Cu2CdSiSeS3 (P1)

Cu2CdSiSeS3 was modelled from Cu2CdGeSe4 (I-42m) by replacing 75% of the Se by S in an ordered pattern, then rearranging the Cu and Cd atoms into a pattern of space group P1, then replacing Ge by Si.

The geometry is from r2SCAN (VASP, 500 eV cutoff). Values from PBEsol (VASP) and the machine-learned potential SevenNet-l3i5 follow a separate relaxation.

Computing times, on virtual CPUs of a shared Intel Xeon server
Method | k-points | One run
r2SCAN (VASP) | 8×8×7 | not given
r2SCAN (GPAW) | 8×8×7 | 10 min on 8 CPUs
PBEsol (VASP) | 8×8×7 | not given
SevenNet-l3i5 | n/a | under 1 s on 1 CPU
One run is the wall time to compute the 8-atom cell from scratch, at fixed geometry with those k-points, plus any analysis of its bands, orbitals and charges, which differs between methods.

The formation energy's elemental references include the S8 molecule.

The crystal is triclinic, P1 (No. 1), with a = 5.413 Å, b = 5.437 Å, c = 6.618 Å, α = 113.5°, β = 113.9°, γ = 90.6°. Its sites are Cu (0.772, 0.272, 0.514), (0.981, 0.001, 0.988); Cd (0.242, 0.743, 0.507); Si (0.503, 0.489, 0.996); Se (0.396, 0.872, 0.230); S (0.137, 0.170, 0.774), (0.828, 0.352, 0.218), (0.640, 0.601, 0.774).

Band gap (eV): r2SCAN gives 1.45, PBEsol gives 1.02
Formation energy (eV/atom): r2SCAN gives −0.581, PBEsol gives −0.481, SevenNet-l3i5 gives −0.472
Volume per atom (Å³): r2SCAN gives 19.98, PBEsol gives 19.56, SevenNet-l3i5 gives 20.50
Bulk modulus (GPa): SevenNet-l3i5 gives 66
Harmonic-mean electron mass (m_e): r2SCAN gives 0.194, PBEsol gives 0.154
Harmonic-mean hole mass (m_e): PBEsol gives 0.40

In r2SCAN the gap is direct; the valence edge is mainly Cu d and S p.

At 0 K, SevenNet-l3i5 finds no imaginary vibration in a supercell of 64 atoms.